Relaxed structures from a DFT study of Cu on In's site in InP (F-43m)

They can include metastable forms, forms that only their symmetry keeps from distorting, and reference structures, such as a clean host or a free molecule. Many lattices were held, and may come from another functional.

A supercell with the defect (1 Cu, 31 In and 32 P atoms, charge -2), relaxed in r2SCAN:
64
Lattice="0 11.8937 0 -11.8937 0 0 0 0 11.8937" pbc="T T T"
In -5.947 0 0
Cu 0 0 0
In -5.947 5.947 0
In 0 5.947 0
In -8.989 2.905 0.054
In -2.905 8.989 0.054
P -10.551 1.342 1.342
P -1.342 10.551 1.343
P -4.442 1.483 1.483
P -7.446 4.447 1.477
P -1.483 4.442 1.483
P -4.447 7.446 1.478
P -10.411 7.452 1.483
P -7.452 10.411 1.483
In -8.989 0.054 2.905
In -11.84 2.904 2.904
In -0.054 8.989 2.905
In -2.905 11.839 2.905
In -5.945 2.962 2.962
In -8.932 5.949 2.962
In -2.962 5.945 2.963
In -5.949 8.932 2.963
P -7.446 1.478 4.448
P -1.483 1.483 4.442
P -10.416 4.447 4.447
P -1.477 7.446 4.448
P -10.411 10.411 4.442
P -4.447 10.416 4.448
P -4.457 4.458 4.458
P -7.436 7.436 4.457
In -5.946 0.001 5.947
In 0 0 5.947
In -8.931 2.962 5.949
In -2.962 2.962 5.945
In -5.947 5.947 5.947
In 0.001 5.947 5.947
In -8.931 8.932 5.945
In -2.962 8.932 5.949
P -4.447 1.478 7.447
P -1.477 4.447 7.447
P -7.436 4.458 7.436
P -10.416 7.447 7.446
P -4.457 7.436 7.436
P -7.446 10.416 7.446
P -10.41 1.483 7.452
P -1.483 10.411 7.452
In -5.949 2.963 8.932
In -8.931 5.945 8.932
In -2.962 5.949 8.931
In -5.945 8.931 8.932
In -2.905 0.054 8.99
In -0.054 2.905 8.99
In -11.839 8.989 8.989
In -8.989 11.839 8.989
P -7.452 1.483 10.41
P -10.41 4.442 10.411
P -4.447 4.447 10.417
P -7.446 7.447 10.417
P -1.483 7.452 10.411
P -4.442 10.41 10.411
P -1.342 1.342 10.552
P -10.551 10.552 10.551
In -2.904 2.905 11.84
In -8.989 8.989 11.84

A supercell with the defect (1 Cu, 107 In and 108 P atoms, charge -2), relaxed in r2SCAN:
216
Lattice="0 17.8406 0 -17.8406 0 0 0 0 17.8406" pbc="T T T"
In -11.923 0 0
In -5.917 0 0
In -8.921 2.966 0
In -11.91 5.93 0.006
In -0.001 5.918 0.001
In -14.874 8.92 0
In -8.92 8.921 0.002
In -2.966 8.921 0
In -5.929 11.911 0.004
In 0 11.923 0
In -8.92 14.874 0
In -14.945 2.895 0.058
In -2.894 14.947 0.054
P -16.504 1.336 1.341
P -1.333 16.508 1.333
P -10.414 1.484 1.485
P -4.433 1.484 1.482
P -13.402 4.439 1.477
P -1.483 4.433 1.483
P -7.43 4.455 1.487
P -16.356 7.427 1.485
P -10.411 7.429 1.484
P -4.455 7.43 1.487
P -13.385 10.411 1.487
P -7.428 10.413 1.483
P -1.484 10.414 1.484
P -16.357 13.408 1.482
P -10.411 13.386 1.486
P -4.437 13.404 1.473
P -13.407 16.357 1.483
P -7.426 16.357 1.484
In -14.942 0.057 2.898
In -17.784 2.898 2.897
In -0.054 14.947 2.893
In -2.894 17.787 2.894
In -8.92 0 2.967
In -11.909 2.971 2.971
In -5.926 2.957 2.957
In -14.87 5.931 2.971
In -8.92 5.942 2.969
In -2.957 5.926 2.957
In -11.899 8.921 2.969
In -5.941 8.921 2.968
In 0 8.921 2.966
In -14.883 11.915 2.957
In -8.92 11.9 2.968
In -2.97 11.912 2.97
In -11.915 14.884 2.957
In -5.929 14.871 2.97
P -13.4 1.476 4.441
P -1.482 1.484 4.433
P -16.365 4.44 4.441
P -1.473 13.404 4.437
P -16.356 16.358 4.433
P -4.437 16.367 4.437
P -7.429 1.487 4.455
P -10.409 4.457 4.458
P -4.457 4.457 4.457
P -13.384 7.432 4.457
P -7.432 7.433 4.457
P -1.486 7.43 4.455
P -16.354 10.412 4.455
P -10.408 10.409 4.457
P -4.456 10.41 4.456
P -13.384 13.384 4.457
P -7.43 13.385 4.456
P -10.411 16.354 4.455
In -11.909 0.004 5.932
In 0.001 0 5.917
In -14.87 2.971 5.932
In -8.92 2.968 5.942
In -2.957 2.957 5.925
In -17.837 5.932 5.932
In -11.897 5.943 5.944
In -5.941 5.942 5.941
In -14.873 8.921 5.942
In -8.92 8.92 5.943
In -2.968 8.92 5.941
In -11.899 11.9 5.941
In -5.944 11.897 5.943
In -0.004 11.911 5.929
In -14.883 14.884 5.925
In -8.92 14.873 5.941
In -2.97 14.871 5.929
In -5.929 17.836 5.93
P -16.356 1.484 7.428
P -10.411 1.483 7.43
P -4.455 1.487 7.429
P -13.384 4.457 7.433
P -7.432 4.458 7.432
P -1.487 4.455 7.43
P -16.357 7.43 7.43
P -10.408 7.433 7.433
P -4.457 7.433 7.432
P -13.383 10.408 7.432
P -7.433 10.408 7.433
P -1.483 10.413 7.428
P -16.354 13.386 7.429
P -10.408 13.383 7.432
P -4.456 13.384 7.43
P -13.385 16.354 7.43
P -7.428 16.358 7.428
P -1.484 16.357 7.426
In -14.874 0 8.921
In -8.92 -0.002 8.92
In -2.966 0 8.92
In -11.9 2.967 8.922
In -5.942 2.968 8.92
In 0 2.967 8.921
In -14.873 5.941 8.922
In -8.921 5.943 8.921
In -2.969 5.942 8.92
In -11.898 8.92 8.921
In -5.943 8.92 8.92
In -0.002 8.921 8.92
In -14.873 11.899 8.92
In -8.92 11.898 8.92
In -2.968 11.899 8.92
In -11.899 14.872 8.92
In -5.941 14.872 8.92
In 0 14.874 8.92
P -13.386 1.486 10.413
P -7.43 1.483 10.411
P -1.485 1.484 10.414
P -16.355 4.455 10.413
P -10.409 4.457 10.409
P -4.457 4.457 10.409
P -13.383 7.432 10.409
P -7.433 7.433 10.408
P -1.484 7.429 10.411
P -16.357 10.41 10.411
P -10.408 10.408 10.408
P -4.457 10.409 10.408
P -13.383 13.383 10.409
P -7.432 13.383 10.407
P -1.486 13.386 10.411
P -16.356 16.356 10.414
P -10.411 16.357 10.411
P -4.455 16.354 10.411
In -5.932 0.004 11.909
In -0.001 -0.001 11.923
In -14.885 2.955 11.917
In -8.922 2.967 11.9
In -2.971 2.971 11.91
In -11.901 5.94 11.901
In -5.944 5.943 11.897
In -0.006 5.93 11.91
In -14.873 8.918 11.9
In -8.921 8.92 11.898
In -2.969 8.921 11.899
In -17.837 11.908 11.909
In -11.897 11.896 11.897
In -5.941 11.899 11.899
In -14.87 14.869 11.91
In -8.92 14.872 11.899
In -2.957 14.883 11.915
In -11.91 17.834 11.91
P -16.36 1.481 13.409
P -10.413 1.486 13.386
P -4.441 1.476 13.4
P -1.477 4.439 13.402
P -13.385 4.455 13.386
P -7.433 4.457 13.384
P -16.355 7.428 13.386
P -10.409 7.432 13.383
P -4.457 7.432 13.383
P -13.384 10.408 13.384
P -7.432 10.408 13.383
P -1.487 10.411 13.385
P -16.365 13.399 13.4
P -10.409 13.383 13.384
P -4.457 13.384 13.384
P -13.402 16.364 13.402
P -7.43 16.354 13.385
P -1.483 16.357 13.407
In -8.921 0 14.874
In -2.898 0.056 14.942
In -0.058 2.895 14.945
In -11.917 2.955 14.885
In -5.932 2.97 14.87
In -14.885 5.923 14.886
In -8.922 5.941 14.873
In -2.971 5.931 14.87
In -11.9 8.918 14.873
In -5.942 8.921 14.873
In 0 8.92 14.874
In -14.87 11.909 14.87
In -8.92 11.899 14.873
In -2.957 11.915 14.883
In -17.784 14.943 14.942
In -11.91 14.869 14.87
In -5.925 14.884 14.883
In -14.945 17.783 14.945
P -13.409 1.481 16.359
P -7.427 1.484 16.356
P -16.36 4.431 16.359
P -4.441 4.441 16.365
P -10.413 4.454 16.355
P -13.386 7.428 16.355
P -7.43 7.43 16.357
P -1.485 7.427 16.356
P -16.356 10.413 16.356
P -10.411 10.41 16.357
P -4.455 10.412 16.354
P -13.4 13.399 16.365
P -7.429 13.386 16.354
P -1.482 13.407 16.356
P -10.414 16.356 16.356
P -4.433 16.358 16.356
P -1.341 1.337 16.504
P -16.504 16.5 16.504
Cu -17.838 0.003 17.837
In -2.898 2.898 17.784
In -5.932 5.932 17.837
In -11.909 11.908 17.837
In -14.942 14.943 17.784

A supercell with the defect (1 Cu, 31 In and 32 P atoms, charge -2), relaxed in HSE06 with r2SCAN's correction to the forces for the k-mesh:
64
Lattice="0 11.8446 0 -11.8446 0 0 0 0 11.8446" pbc="T T T"
In -5.924 -0.001 0.001
In -0.001 5.921 0.001
Cu -0.001 11.843 0.001
In -8.947 2.898 0.052
In -2.9 8.944 0.054
P -10.486 1.358 1.355
P -1.359 10.485 1.359
P -4.425 1.479 1.477
P -7.411 4.434 1.47
P -1.477 4.426 1.477
P -10.367 7.42 1.477
P -4.432 7.413 1.473
P -7.419 10.368 1.477
In -8.949 0.052 2.899
In -11.794 2.895 2.898
In -0.055 8.944 2.901
In -2.901 11.79 2.9
In -5.923 2.951 2.951
In -8.894 5.922 2.951
In -2.952 5.919 2.952
In -5.926 8.893 2.952
P -7.413 1.473 4.43
P -1.478 1.478 4.424
P -10.372 4.432 4.429
P -4.439 4.44 4.439
P -7.405 7.406 4.438
P -1.473 7.412 4.432
P -10.367 10.367 4.425
P -4.432 10.372 4.432
In -5.922 0.002 5.923
In -0.001 -0.001 5.923
In -8.895 2.951 5.924
In -2.951 2.951 5.922
In -11.843 5.922 5.922
In -5.923 5.922 5.923
In -8.894 8.893 5.922
In -2.952 8.893 5.926
P -10.365 1.479 7.417
P -4.429 1.473 7.413
P -7.404 4.441 7.404
P -1.47 4.433 7.412
P -10.371 7.415 7.412
P -4.439 7.406 7.405
P -7.411 10.375 7.411
P -1.477 10.367 7.419
In -2.898 0.051 8.949
In -0.051 2.898 8.947
In -5.923 2.951 8.894
In -8.893 5.921 8.894
In -2.951 5.922 8.894
In -11.792 8.945 8.948
In -5.922 8.893 8.894
In -8.947 11.792 8.946
P -7.417 1.479 10.365
P -10.365 4.428 10.365
P -4.43 4.432 10.372
P -7.413 7.415 10.372
P -1.477 7.42 10.366
P -4.425 10.367 10.367
P -1.355 1.359 10.487
P -10.486 10.49 10.486
In -2.898 2.896 11.793
In -5.922 5.922 11.843
In -8.949 8.946 11.793

A supercell with the defect (1 Cu, 31 In and 32 P atoms, charge -2), relaxed in PBEsol with r2SCAN's correction to the forces for the k-mesh:
64
Lattice="0 11.8636 0 -11.8636 0 0 0 0 11.8636" pbc="T T T"
In -5.932 0 0
In -5.932 5.932 0
In 0 5.932 0
In -8.969 2.894 0.058
In -2.895 8.968 0.057
P -10.535 1.328 1.329
P -1.324 10.54 1.324
P -4.429 1.481 1.479
P -7.428 4.436 1.471
P -1.478 4.431 1.478
P -10.384 7.436 1.479
P -4.433 7.431 1.471
P -7.433 10.386 1.478
In -8.969 0.054 2.898
In -11.81 2.894 2.896
In -0.058 8.968 2.896
In -2.896 11.806 2.895
In -5.932 2.955 2.956
In -8.91 5.932 2.956
In -2.956 5.929 2.956
In -5.935 8.908 2.955
P -7.429 1.474 4.434
P -1.48 1.48 4.428
P -10.391 4.435 4.434
P -4.445 4.447 4.445
P -7.417 7.419 4.444
P -1.472 7.431 4.433
P -10.384 10.384 4.428
P -4.433 10.392 4.433
In -5.932 0 5.932
In 0 0 5.932
In -8.911 2.953 5.936
In -2.956 2.955 5.932
In -5.932 5.932 5.932
In 0 5.932 5.932
In -8.909 8.907 5.931
In -2.956 8.908 5.935
P -10.384 1.479 7.435
P -4.434 1.474 7.429
P -7.416 4.448 7.416
P -1.47 4.435 7.428
P -10.389 7.43 7.428
P -4.445 7.419 7.417
P -7.427 10.392 7.427
P -1.478 10.386 7.434
In -5.936 2.954 8.91
In -8.91 5.928 8.91
In -2.956 5.932 8.909
In -5.932 8.907 8.909
In -2.897 0.054 8.97
In -0.058 2.893 8.971
In -11.809 8.966 8.969
In -8.969 11.804 8.969
P -7.435 1.479 10.384
P -10.384 4.429 10.384
P -4.434 4.435 10.39
P -7.429 7.43 10.39
P -1.479 7.435 10.383
P -4.428 10.384 10.384
P -1.329 1.328 10.536
P -10.536 10.534 10.535
In -2.897 2.895 11.81
In -8.969 8.967 11.81
Cu -11.861 0.002 11.861
